Crystal record: PbHg2ZnTe2S2 (Pmm2)

This crystal was built from CdHg2ZnTe4 (Pmm2; itself made from MgCdTe2 by substitution) by replacing Cd by Pb, then replacing 50% of the Te by S in an ordered pattern.

Our DFT code relaxed the cell in r2SCAN, with our DFT code's soft PAW datasets, plane waves to 500 eV, Gaussian smearing of 0.02 eV. That geometry also served for the hybrid HSE06 (VASP). A copy was also relaxed with PBEsol (our DFT code).

Computing times, on virtual CPUs of a shared AMD EPYC server
Method | k-points | One run
r2SCAN (our DFT code) | 5×3×4 | 50 s on 1 CPU
r2SCAN (GPAW) | 5×3×4 | not given
PBEsol (our DFT code) | 5×3×4 | 26 s on 1 CPU
SCAN (GPAW) | 5×3×4 | not given
TASK (GPAW) | 5×3×4 | not given
HSE06 (VASP) | 3×2×2 | not given
PBE0 (our DFT code) | 4×2×3 | 2.2 min on 1 CPU
One run is the wall time to compute the 8-atom cell from scratch, at fixed geometry with those k-points, plus any analysis of its bands, orbitals and charges, which differs between methods. Semilocal runs correct the energies, forces and stresses of PBE0 (our DFT code) for a coarse k-mesh, and a single run's time leaves them out.

A machine-learned potential finds that this structure, once disturbed, distorts and gains at least 27 meV per atom. Spin-orbit coupling is left out of the properties listed below, though the crystal holds Hg, Pb and Te. The formation energy's elemental references include the S8 molecule.

data_PbHg2ZnTe2S2
_symmetry_space_group_name_H-M 'Pmm2'
_symmetry_Int_Tables_number 25
_cell_length_a 4.413
_cell_length_b 9.124
_cell_length_c 6.166
_cell_angle_alpha 90
_cell_angle_beta 90
_cell_angle_gamma 90
loop_
_atom_site_label
_atom_site_fract_x
_atom_site_fract_y
_atom_site_fract_z
Zn1 0 0.5 0.0077
Pb1 0 0 0.9317
S1 0.5 0 0.6629
Te1 0 0.2686 0.2564
S2 0.5 0.5 0.8148
Hg1 0.5 0.289 0.535

Property | r2SCAN | HSE06 | PBEsol
Band gap (eV) | 0.24 | 0.65 | 0.00
Formation energy (eV/atom) | −0.300 | n/a | −0.201
Volume per atom (Å³) | 31.04 | n/a | 30.14

PBE0 typically makes a semiconductor's gap 0.5 eV too wide. The hybrid PBE0 in our DFT code disagrees on the band gap, giving 1.30 eV.

At 0 K, r2SCAN finds a vibration that is very soft or unstable.